Relaxed structures: NaLaVO4

A uniaxial stress strained NaLaVO4 along [001]. Positive strain is tensile. The atoms and the rest of the lattice relaxed, so that the only stress is the imposed one.

NaLaVO4 (P4/nmm), spin-polarized, not the ground state, relaxed in HSE06:
{"group": "P4/nmm", "origin": 2, "cell": {"a": 3.759, "c": 12.635}, "sites": [["La", "2c", 0.25, 0.25, 0.6137], ["Na", "2c", 0.25, 0.25, 0.9049], ["O", "2c", 0.25, 0.25, 0.0884], ["O", "2c", 0.25, 0.25, 0.4246], ["O", "4f", 0.25, 0.75, 0.2539], ["V", "2c", 0.25, 0.25, 0.2196]]}

NaLaVO4 (P4/nmm), spin-polarized, not the ground state, relaxed in HSE12:
{"group": "P4/nmm", "origin": 2, "cell": {"a": 3.75, "c": 12.63}, "sites": [["La", "2c", 0.25, 0.25, 0.6138], ["Na", "2c", 0.25, 0.25, 0.9053], ["O", "2c", 0.25, 0.25, 0.0884], ["O", "2c", 0.25, 0.25, 0.4244], ["O", "4f", 0.25, 0.75, 0.2536], ["V", "2c", 0.25, 0.25, 0.2193]]}

NaLaVO4 (P4/nmm), -0.75% uniaxial strain along [001], spin-polarized, not the ground state, relaxed in r2SCAN:
{"group": "P4/nmm", "origin": 2, "cell": {"a": 3.776, "c": 12.55}, "sites": [["La", "2c", 0.25, 0.25, 0.6143], ["Na", "2c", 0.25, 0.25, 0.9032], ["O", "2c", 0.25, 0.25, 0.0856], ["O", "2c", 0.25, 0.25, 0.4237], ["O", "4f", 0.25, 0.75, 0.2525], ["V", "2c", 0.25, 0.25, 0.2185]]}

NaLaVO4 (P4/nmm), -0.75% uniaxial strain along [001], spin-polarized, not the ground state, relaxed in PBEsol:
{"group": "P4/nmm", "origin": 2, "cell": {"a": 3.749, "c": 12.495}, "sites": [["La", "2c", 0.25, 0.25, 0.6135], ["Na", "2c", 0.25, 0.25, 0.9074], ["O", "2c", 0.25, 0.25, 0.0902], ["O", "2c", 0.25, 0.25, 0.4239], ["O", "4f", 0.25, 0.75, 0.2556], ["V", "2c", 0.25, 0.25, 0.2256]]}

NaLaVO4 (P4/nmm), -0.75% uniaxial strain along [001], spin-polarized, not the ground state, relaxed in HSE06:
{"group": "P4/nmm", "origin": 2, "cell": {"a": 3.769, "c": 12.541}, "sites": [["La", "2c", 0.25, 0.25, 0.614], ["Na", "2c", 0.25, 0.25, 0.9042], ["O", "2c", 0.25, 0.25, 0.0879], ["O", "2c", 0.25, 0.25, 0.424], ["O", "4f", 0.25, 0.75, 0.2536], ["V", "2c", 0.25, 0.25, 0.2199]]}

NaLaVO4 (P4/nmm), -0.75% uniaxial strain along [001], spin-polarized, not the ground state, relaxed in HSE12:
{"group": "P4/nmm", "origin": 2, "cell": {"a": 3.76, "c": 12.535}, "sites": [["La", "2c", 0.25, 0.25, 0.6141], ["Na", "2c", 0.25, 0.25, 0.9046], ["O", "2c", 0.25, 0.25, 0.0879], ["O", "2c", 0.25, 0.25, 0.4238], ["O", "4f", 0.25, 0.75, 0.2533], ["V", "2c", 0.25, 0.25, 0.2196]]}

NaLaVO4 (P4/nmm), -1.5% uniaxial strain along [001], spin-polarized, not the ground state, relaxed in r2SCAN:
{"group": "P4/nmm", "origin": 2, "cell": {"a": 3.787, "c": 12.455}, "sites": [["La", "2c", 0.25, 0.25, 0.6146], ["Na", "2c", 0.25, 0.25, 0.9024], ["O", "2c", 0.25, 0.25, 0.0851], ["O", "2c", 0.25, 0.25, 0.4231], ["O", "4f", 0.25, 0.75, 0.2522], ["V", "2c", 0.25, 0.25, 0.2189]]}

NaLaVO4 (P4/nmm), -1.5% uniaxial strain along [001], spin-polarized, not the ground state, relaxed in PBEsol:
{"group": "P4/nmm", "origin": 2, "cell": {"a": 3.759, "c": 12.401}, "sites": [["La", "2c", 0.25, 0.25, 0.6138], ["Na", "2c", 0.25, 0.25, 0.9065], ["O", "2c", 0.25, 0.25, 0.0896], ["O", "2c", 0.25, 0.25, 0.4232], ["O", "4f", 0.25, 0.75, 0.2552], ["V", "2c", 0.25, 0.25, 0.2259]]}

NaLaVO4 (P4/nmm), -1.5% uniaxial strain along [001], spin-polarized, not the ground state, relaxed in HSE06:
{"group": "P4/nmm", "origin": 2, "cell": {"a": 3.779, "c": 12.446}, "sites": [["La", "2c", 0.25, 0.25, 0.6143], ["Na", "2c", 0.25, 0.25, 0.9035], ["O", "2c", 0.25, 0.25, 0.0874], ["O", "2c", 0.25, 0.25, 0.4234], ["O", "4f", 0.25, 0.75, 0.2533], ["V", "2c", 0.25, 0.25, 0.2203]]}

NaLaVO4 (P4/nmm), -1.5% uniaxial strain along [001], spin-polarized, not the ground state, relaxed in HSE12:
{"group": "P4/nmm", "origin": 2, "cell": {"a": 3.77, "c": 12.441}, "sites": [["La", "2c", 0.25, 0.25, 0.6144], ["Na", "2c", 0.25, 0.25, 0.904], ["O", "2c", 0.25, 0.25, 0.0874], ["O", "2c", 0.25, 0.25, 0.4231], ["O", "4f", 0.25, 0.75, 0.253], ["V", "2c", 0.25, 0.25, 0.2199]]}

NaLaVO4 (P4/nmm), -2.25% uniaxial strain along [001], spin-polarized, not the ground state, relaxed in r2SCAN:
{"group": "P4/nmm", "origin": 2, "cell": {"a": 3.797, "c": 12.36}, "sites": [["La", "2c", 0.25, 0.25, 0.6149], ["Na", "2c", 0.25, 0.25, 0.9017], ["O", "2c", 0.25, 0.25, 0.0847], ["O", "2c", 0.25, 0.25, 0.4225], ["O", "4f", 0.25, 0.75, 0.2519], ["V", "2c", 0.25, 0.25, 0.2193]]}

NaLaVO4 (P4/nmm), -2.25% uniaxial strain along [001], spin-polarized, not the ground state, relaxed in PBEsol:
{"group": "P4/nmm", "origin": 2, "cell": {"a": 3.769, "c": 12.306}, "sites": [["La", "2c", 0.25, 0.25, 0.6142], ["Na", "2c", 0.25, 0.25, 0.9057], ["O", "2c", 0.25, 0.25, 0.0891], ["O", "2c", 0.25, 0.25, 0.4226], ["O", "4f", 0.25, 0.75, 0.2548], ["V", "2c", 0.25, 0.25, 0.2261]]}

NaLaVO4 (P4/nmm), -2.25% uniaxial strain along [001], spin-polarized, not the ground state, relaxed in HSE06:
{"group": "P4/nmm", "origin": 2, "cell": {"a": 3.79, "c": 12.351}, "sites": [["La", "2c", 0.25, 0.25, 0.6146], ["Na", "2c", 0.25, 0.25, 0.9028], ["O", "2c", 0.25, 0.25, 0.087], ["O", "2c", 0.25, 0.25, 0.4227], ["O", "4f", 0.25, 0.75, 0.253], ["V", "2c", 0.25, 0.25, 0.2207]]}

NaLaVO4 (P4/nmm), -2.25% uniaxial strain along [001], spin-polarized, not the ground state, relaxed in HSE12:
{"group": "P4/nmm", "origin": 2, "cell": {"a": 3.781, "c": 12.346}, "sites": [["La", "2c", 0.25, 0.25, 0.6147], ["Na", "2c", 0.25, 0.25, 0.9033], ["O", "2c", 0.25, 0.25, 0.087], ["O", "2c", 0.25, 0.25, 0.4225], ["O", "4f", 0.25, 0.75, 0.2527], ["V", "2c", 0.25, 0.25, 0.2203]]}

NaLaVO4 (P4/nmm), -2.25% uniaxial strain along [001], other dimensions held, spin-polarized, not the ground state, relaxed in r2SCAN:
{"group": "P4/nmm", "origin": 2, "cell": {"a": 3.766, "c": 12.36}, "sites": [["La", "2c", 0.25, 0.25, 0.6149], ["Na", "2c", 0.25, 0.25, 0.9019], ["O", "2c", 0.25, 0.25, 0.083], ["O", "2c", 0.25, 0.25, 0.4226], ["O", "4f", 0.25, 0.75, 0.2511], ["V", "2c", 0.25, 0.25, 0.2174]]}

NaLaVO4 (P4/nmm), -2.25% uniaxial strain along [001], other dimensions held, spin-polarized, not the ground state, relaxed in PBEsol (doubtful):
{"group": "P4/nmm", "origin": 2, "cell": {"a": 3.74, "c": 12.306}, "sites": [["La", "2c", 0.25, 0.25, 0.6142], ["Na", "2c", 0.25, 0.25, 0.9061], ["O", "2c", 0.25, 0.25, 0.0877], ["O", "2c", 0.25, 0.25, 0.4227], ["O", "4f", 0.25, 0.75, 0.254], ["V", "2c", 0.25, 0.25, 0.2247]]}

NaLaVO4 (P4/nmm), -2.25% uniaxial strain along [001], other dimensions held, spin-polarized, not the ground state, relaxed in HSE06:
{"group": "P4/nmm", "origin": 2, "cell": {"a": 3.759, "c": 12.351}, "sites": [["La", "2c", 0.25, 0.25, 0.6146], ["Na", "2c", 0.25, 0.25, 0.9032], ["O", "2c", 0.25, 0.25, 0.0852], ["O", "2c", 0.25, 0.25, 0.4228], ["O", "4f", 0.25, 0.75, 0.2522], ["V", "2c", 0.25, 0.25, 0.2188]]}

NaLaVO4 (P4/nmm), -2.25% uniaxial strain along [001], other dimensions held, spin-polarized, not the ground state, relaxed in HSE12:
{"group": "P4/nmm", "origin": 2, "cell": {"a": 3.75, "c": 12.346}, "sites": [["La", "2c", 0.25, 0.25, 0.6147], ["Na", "2c", 0.25, 0.25, 0.9036], ["O", "2c", 0.25, 0.25, 0.0852], ["O", "2c", 0.25, 0.25, 0.4226], ["O", "4f", 0.25, 0.75, 0.2519], ["V", "2c", 0.25, 0.25, 0.2185]]}
